Relaxed structures: La3Pd4Zn4

In La3Pd4Zn4, one Pd atom in 12 (next to 3 La and 6 Zn) was replaced by Li or Pt. All runs used one cell of 33 atoms, in which the atoms and the lattice relaxed.

Li substituting for Pd (next to 3 La and 6 Zn) in La3Pd4Zn4 (C2/m), 1 in 12, relaxed in r2SCAN:
33
Lattice="-2.1094 3.7011 7.2331 2.1094 -3.7011 7.2331 8.4419 7.4046 0" pbc="T T T"
La 4.221 3.702 1.913
Zn 2.139 1.365 2.487
Zn 6.302 6.04 2.487
Li 0 0 3.039
Pd 2.103 3.629 4.109
Pd 6.339 3.776 4.109
Zn -0.022 2.266 4.726
Zn 8.464 5.139 4.726
Zn 4.273 2.333 4.773
Zn 4.169 5.071 4.773
La 2.187 0.03 5.375
La 6.255 7.374 5.375
Pd 4.223 -1.487 7.232
Pd -0.014 1.459 7.229
Pd 8.456 5.946 7.229
Pd 4.219 8.891 7.232
Pd 4.238 1.468 7.263
La 2.109 3.693 7.264
La 6.333 3.711 7.264
Pd 4.204 5.936 7.263
La 2.121 -0.034 9.111
La 6.32 7.439 9.111
Zn 0.043 2.321 9.723
Zn 8.399 5.083 9.723
Zn 4.21 2.274 9.776
Zn 4.232 5.131 9.776
Pd 2.143 3.716 10.389
Pd 6.299 3.688 10.389
Pd 0 0 11.277
Zn 2.138 1.39 11.949
Zn 6.304 6.014 11.949
La 4.221 3.702 12.621
La 0 0 14.263

Li substituting for Pd (next to 3 La and 6 Zn) in La3Pd4Zn4 (C2/m), 1 in 12, relaxed in PBEsol:
33
Lattice="-2.093 3.6516 7.1387 2.093 -3.6516 7.1387 8.3789 7.3071 0" pbc="T T T"
La 4.189 3.654 1.873
Zn 2.111 1.36 2.467
Zn 6.268 5.947 2.467
Li 0 0 2.997
Pd 2.084 3.581 4.051
Pd 6.295 3.726 4.051
Zn -0.026 2.224 4.65
Zn 4.241 2.292 4.702
Zn 4.137 5.015 4.702
Zn 8.404 5.083 4.65
La 2.166 0.032 5.323
La 6.212 7.275 5.323
Pd 4.189 -1.455 7.139
Pd -0.019 1.433 7.133
Pd 8.398 5.874 7.133
Pd 4.19 8.762 7.139
Pd 4.208 1.44 7.17
La 2.092 3.646 7.17
La 6.287 3.661 7.17
Pd 4.171 5.867 7.17
La 2.102 -0.021 8.973
La 6.277 7.328 8.973
Zn 0.031 2.283 9.608
Zn 8.347 5.024 9.608
Zn 4.178 2.237 9.658
Zn 4.201 5.07 9.658
Pd 6.26 3.636 10.26
Pd 2.119 3.672 10.26
Pd 0 0 11.12
Zn 2.118 1.384 11.786
Zn 6.26 5.923 11.786
La 4.189 3.654 12.469
La 0 0 14.077

Pt substituting for Pd (next to 3 La and 6 Zn) in La3Pd4Zn4 (C2/m), 1 in 12, relaxed in r2SCAN:
33
Lattice="-2.0976 3.7206 7.2115 2.0976 -3.7206 7.2115 8.3958 7.4442 0" pbc="T T T"
La 0 0 0.031
La 4.198 3.722 1.871
Zn 2.099 1.416 2.494
Zn 6.296 6.028 2.494
Pt 0 0 3.128
Pd 2.1 3.734 4.092
Pd 6.296 3.71 4.092
Zn 0.005 2.318 4.727
Zn 4.188 2.305 4.711
Zn 4.208 5.139 4.711
Zn 8.391 5.126 4.727
La 2.08 -0.002 5.328
La 6.315 7.447 5.328
Pd 4.206 -1.465 7.211
Pd 0.005 1.472 7.218
Pd 4.194 1.471 7.205
La 2.1 3.724 7.207
La 6.296 3.72 7.207
Pd 4.201 5.973 7.205
Pd 8.391 5.973 7.218
Pd 4.19 8.909 7.211
La 2.101 0 9.087
La 6.295 7.444 9.087
Zn 0 2.301 9.71
Zn 4.198 2.314 9.694
Zn 4.197 5.131 9.694
Zn 8.396 5.143 9.71
Pd 2.1 3.718 10.329
Pd 6.295 3.726 10.329
Pd 0 0 11.309
Zn 2.093 1.412 11.933
Zn 6.303 6.032 11.933
La 4.198 3.722 12.54

Pt substituting for Pd (next to 3 La and 6 Zn) in La3Pd4Zn4 (C2/m), 1 in 12, relaxed in PBEsol:
33
Lattice="-2.0828 3.6728 7.117 2.0828 -3.6728 7.117 8.3394 7.35 0" pbc="T T T"
La 0 0 0.028
La 4.17 3.675 1.831
Zn 2.089 1.409 2.471
Zn 6.25 5.941 2.471
Pt 0 0 3.09
Pd 2.087 3.686 4.031
Pd 6.252 3.664 4.031
Zn 4.16 2.266 4.64
Zn 4.179 5.084 4.64
Zn 0.006 2.278 4.657
Zn 8.333 5.072 4.657
La 2.067 -0.003 5.273
La 6.272 7.353 5.273
Pd 4.177 -1.437 7.116
Pd 0.006 1.442 7.123
Pd 4.165 1.443 7.111
La 2.087 3.676 7.114
La 6.252 3.674 7.114
Pd 4.174 5.907 7.111
Pd 8.334 5.908 7.123
Pd 4.163 8.787 7.116
La 2.087 -0.004 8.953
La 6.252 7.354 8.953
Zn 0.006 2.261 9.591
Zn 4.17 2.272 9.577
Zn 4.169 5.078 9.577
Zn 8.334 5.089 9.591
Pd 2.088 3.671 10.201
Pd 6.251 3.679 10.201
Pd 0 0 11.156
Zn 2.08 1.405 11.766
Zn 6.26 5.945 11.766
La 4.17 3.675 12.392
